Relaxed structures: MnCoNi2

A uniaxial stress strained MnCoNi2 along [001]. Positive strain is tensile. Indices refer to the conventional cell of the ordered crystal (Pmmm). On the tetragonal axes of the simpler crystal in which Mn and Co aren't told apart, [001] is of the type <100>. The atoms and the rest of the lattice relaxed, so that the only stress is the imposed one.

MnCoNi2 (Pmmm), spin-polarized, relaxed in PBE (VASP):
{"group": "Pmmm", "cell": {"a": 2.511, "b": 3.554, "c": 5.038}, "sites": [["Co", "1a", 0, 0, 0], ["Mn", "1c", 0, 0, 0.5], ["Ni", "2t", 0.5, 0.5, 0.2435]]}

MnCoNi2 (Pmmm), -1.5% uniaxial strain along [001], spin-polarized, relaxed in PBE (VASP):
{"group": "Pmmm", "cell": {"a": 2.506, "b": 3.586, "c": 4.962}, "sites": [["Co", "1a", 0, 0, 0], ["Mn", "1c", 0, 0, 0.5], ["Ni", "2t", 0.5, 0.5, 0.2444]]}

MnCoNi2 (Pmmm), -3% uniaxial strain along [001], spin-polarized, relaxed in PBE (VASP):
{"group": "Pmmm", "cell": {"a": 2.504, "b": 3.614, "c": 4.887}, "sites": [["Co", "1a", 0, 0, 0], ["Mn", "1c", 0, 0, 0.5], ["Ni", "2t", 0.5, 0.5, 0.245]]}

MnCoNi2 (Pmmm), -4.5% uniaxial strain along [001], spin-polarized, relaxed in PBE (VASP):
{"group": "Pmmm", "cell": {"a": 2.501, "b": 3.644, "c": 4.811}, "sites": [["Co", "1a", 0, 0, 0], ["Mn", "1c", 0, 0, 0.5], ["Ni", "2t", 0.5, 0.5, 0.2457]]}

MnCoNi2 (Pmmm), -4.5% uniaxial strain along [001], other dimensions held, spin-polarized, relaxed in PBE (VASP):
{"group": "Pmmm", "cell": {"a": 2.511, "b": 3.554, "c": 4.811}, "sites": [["Co", "1a", 0, 0, 0], ["Mn", "1c", 0, 0, 0.5], ["Ni", "2t", 0.5, 0.5, 0.2456]]}
